Computed properties of Ta6FeP2 (P-62m)

Ta6FeP2 was built from Zr6FeSb2 (P-62m) by replacing Zr by Ta, then replacing Sb by P.

Method
PBEsol: plane-wave DFT (our DFT code), gave the structure
HSE06: hybrid DFT (our DFT code), relaxed for itself
MACE-MPA-0: machine-learned potential, relaxed for itself

Computing times, on virtual CPUs of a shared AMD EPYC server
Method | k-points | One run
PBEsol (our DFT code) | 5×5×9 | 33 s on 1 CPU
r2SCAN (our DFT code) | 5×5×9 | 32 s on 1 CPU
TM (VASP) | 5×5×9 | not given
HSE06 (our DFT code) | 5×5×9 | 1.8 min on 4 CPUs
MACE-MPA-0 | n/a | under 1 s on 1 CPU
PBEsol+DMFT (w2dynamics) | 12×6×6 | not given
One run is the wall time to compute the 9-atom cell from scratch, at fixed geometry with those k-points, plus any analysis of its bands, orbitals and charges, which differs between methods. DMFT's k-points and times are for primitive cells, which can have fewer atoms, and one run covers its bands and all the iterations of its loop.

The properties listed below are for a state with no moment on Fe. The formation energy's elemental references include orthorhombic P. HSE06 tends to make a metal's bands too wide and its moments too large, so a GGA is often nearer to measurement. The density of states is a broadened average over interpolated bands, and can be 20% or more from the value at the Fermi level itself.

Structure
{"space_group": "P-62m (No. 189)", "abc_angstrom": [6.868, 6.868, 3.383], "angles": [90, 90, 120], "sites": [["Fe", "1a", 0, 0, 0], ["Ta", "3f", 0, 0.5854, 0], ["Ta", "3g", 0, 0.2529, 0.5], ["P", "2d", 0.3333, 0.6667, 0.5]]}

Properties
Formation energy (eV/atom): PBEsol gives −0.532, HSE06 gives −0.421, MACE-MPA-0 gives −0.451
Volume per atom (Å³): PBEsol gives 15.36, HSE06 gives 15.51, MACE-MPA-0 gives 15.46
Bulk modulus (GPa): PBEsol gives 238, HSE06 gives 242, MACE-MPA-0 gives 235
Density of states at E_F (states/eV per atom): PBEsol gives 0.70, HSE06 gives 0.56
Shear modulus (GPa): PBEsol gives 103, HSE06 gives 106, MACE-MPA-0 gives 76
Debye temperature from elasticity (K): PBEsol gives 358, HSE06 gives 364, MACE-MPA-0 gives 310

It has no band gap in PBEsol, and the states at the Fermi level are mainly Ta d. It has none in HSE06 either. Dynamical mean-field theory (PBEsol+DMFT in w2dynamics; U = 6.6 eV and J = 0.82 eV on Fe d; a static U of 2 eV on P p) describes the paramagnet at 600 K. Such results depend on U and J, and some true Mott insulators stay metals. The paramagnet is a Fermi liquid. It has a mass enhancement of 1.1 and no large unscreened d moment.

Stability
At 0 K, PBEsol finds no imaginary vibration at the zone centre.